Relaxed structures: TiTa2NbC4

In TiTa2NbC4, one Ti atom in 4 was replaced by Zr or Hf. All runs used one cell of 32 atoms, in which the atoms and the lattice relaxed.

Zr substituting for Ti in TiTa2NbC4 (R3m), 1 in 4, relaxed in PBE:
{"group": "R3m", "cell": {"a": 6.32, "c": 30.973}, "sites": [["C", "3a", 0, 0, 0.1253], ["C", "3a", 0, 0, 0.3737], ["C", "3a", 0, 0, 0.6255], ["C", "3a", 0, 0, 0.8753], ["C", "9b", 0.0006, 0.5003, 0.1254], ["C", "9b", 0.0086, 0.5043, 0.3748], ["C", "9b", 0.167, 0.3341, 0.2085], ["C", "9b", 0.1704, 0.3408, 0.9579], ["Nb", "3a", 0, 0, 0.7497], ["Nb", "9b", 0.1678, 0.3357, 0.083], ["Ta", "3a", 0, 0, 0.2503], ["Ta", "3a", 0, 0, 0.4998], ["Ta", "9b", 0.0002, 0.5001, 0.4998], ["Ta", "9b", 0.0018, 0.5009, 0.2504], ["Ti", "9b", 0.1667, 0.3334, 0.3336], ["Zr", "3a", 0, 0, 0.0002]]}

Hf substituting for Ti in TiTa2NbC4 (R3m), 1 in 4, relaxed in PBE:
{"group": "R3m", "cell": {"a": 6.315, "c": 30.945}, "sites": [["C", "3a", 0, 0, 0.1252], ["C", "3a", 0, 0, 0.3737], ["C", "3a", 0, 0, 0.6256], ["C", "3a", 0, 0, 0.8753], ["C", "9b", 0.0005, 0.5002, 0.1253], ["C", "9b", 0.0069, 0.5035, 0.3745], ["C", "9b", 0.1669, 0.3339, 0.2085], ["C", "9b", 0.1696, 0.3392, 0.9582], ["Hf", "3a", 0, 0, 0.0001], ["Nb", "3a", 0, 0, 0.7495], ["Nb", "9b", 0.1678, 0.3355, 0.083], ["Ta", "3a", 0, 0, 0.2505], ["Ta", "3a", 0, 0, 0.4998], ["Ta", "9b", 0.0001, 0.5001, 0.4998], ["Ta", "9b", 0.0018, 0.5009, 0.2504], ["Ti", "9b", 0.1667, 0.3334, 0.3336]]}
